Tetragonal Mo3Pt2Cu3 from first principles

The starting structure is that of Mo3Pt (Pm-3m), with half of the Mo replaced by Cu in one ordered arrangement.

r2SCAN: meta-GGA DFT, gave the structure
HSE06: hybrid DFT, relaxed for itself

Computing times, on virtual CPUs of a shared AMD EPYC server
Method | k-points | One run
r2SCAN | 9×9×5 | 74 s on 1 CPU
r2SCAN+SOC | 9×9×5 | 1.7 min on 2 CPUs
HSE06 | 7×7×4 | 73 s on 4 CPUs
One run is the wall time to compute the 8-atom cell from scratch, at fixed geometry with those k-points, plus any analysis of its bands, orbitals and charges, which differs between methods.

The resistivity is only the part that phonons cause in a perfect, ordered crystal, by the Boltzmann equation with harmonic phonons and no thermal expansion. In tests, half of 74 compounds measured 1.1 to 2 times r2SCAN's value, or 1.2 to 2.1 times PBEsol's, in part from their defects. A quarter measured more, carbides often several times as much, and a few about a third less than was computed. Spin-orbit coupling is left out, and can matter with Pt: in tests with Ta, W, Re, Ir and Pt, leaving it out put the resistivity 4 to 36% low. The mean over directions is the inverse of the mean conductivity, and is near a polycrystal's value. HSE06 tends to make a metal's bands too wide and its moments too large, so a GGA is often nearer to measurement.

Method | Formation energy (eV/atom) | Volume per atom (Å³) | Resistivity from phonons at 300 K (mean over directions), in μΩ cm
r2SCAN | −0.029 | 14.09 | 33.9
HSE06 | 0.002 | 14.05 | n/a

It has no band gap in r2SCAN. It has none in HSE06 either.

At 0 K, r2SCAN finds no imaginary vibration in a supercell of 144 atoms.

The crystal is tetragonal (P-4m2). Its primitive cell in JSON:
{"lattice_angstrom": [[3.888, 0.0, 0.0], [0.0, 3.888, 0.0], [0.0, 0.0, 7.4542]], "species": ["Cu", "Cu", "Cu", "Mo", "Mo", "Mo", "Pt", "Pt"], "fractional": [[0.5, 0.0, 0.2537], [0.5, 0.5, 0.5], [0.0, 0.5, 0.7463], [0.5, 0.5, 0.0], [0.0, 0.5, 0.2485], [0.5, 0.0, 0.7515], [0.0, 0.0, 0.0], [0.0, 0.0, 0.5]]}